Orthorhombic HfNb2TaC4 from first principles

HfNb2TaC4 was derived from HfNb2TiC4 (Pmmm; itself made from HfZrC2 by substitution) by replacing Ti by Ta.

Method
The geometry is from PBEsol (VASP, 520 eV cutoff) under symmetry constraints. Values from the machine-learned potential PET-OMAD-S follow a separate relaxation.

Computing times, on virtual CPUs of a shared Intel Xeon server
Method | k-points | One run
PBEsol (VASP) | 11×8×6 | 3 min on 1 CPU
r2SCAN (VASP) | 11×8×6 | 3.9 min on 2 CPUs
PET-OMAD-S | n/a | under 1 s on 1 CPU
One run is the wall time to compute the 8-atom cell from scratch, at fixed geometry with those k-points, plus any analysis of its bands, orbitals and charges, which differs between methods.

The formation energy's elemental references include diamond-cubic C. The thermal expansion is from quasi-harmonic theory to first order, for the perfect crystal. Against 85 measured crystals, PBEsol's mean coefficient was typically 8% off in insulators and 12% in metals, mostly too low, and one time in ten a quarter off or more. The phonons were computed in supercells, with k-meshes of their own and a smearing of 0.3 eV. The learned potential's expansion is only a rough guide: typically 10% off PBEsol's, and at times a third or more. A metal's electrons add a small part, which the learned potential leaves out. The heat capacity is that of harmonic phonons and any free electrons at the static lattice, with the work of expansion. Against 97 measured crystals, PBEsol's heat capacity was typically 1.5% off, and one time in ten 5% or more.

Structure
The crystal is orthorhombic (Pmmm). Its primitive cell in POSCAR format:
HfNb2TaC4
1.0
3.1642 0 0
0 4.4879 0
0 0 6.3425
C Ta Nb Hf
4 1 2 1
Direct
0 0.5 0
0.5 0 0.2555
0 0.5 0.5
0.5 0 0.7445
0 0 0.5
0.5 0.5 0.2526
0.5 0.5 0.7474
0 0 0

Stability
At 0 K, PBEsol finds no imaginary vibration at the zone centre.

Properties
Method | Formation energy (eV/atom) | Volume per atom (Å³) | Mean linear thermal expansion coefficient at 300 K (10⁻⁶/K) | Heat capacity at constant pressure at 300 K (J/(K·mol of atoms))
PBEsol | −0.761 | 11.26 | 5.48 | 18.8
PET-OMAD-S | −0.766 | 11.26 | 6.14 | 18.8

It has no band gap in PBEsol, and the states at the Fermi level are mainly Nb d and C p.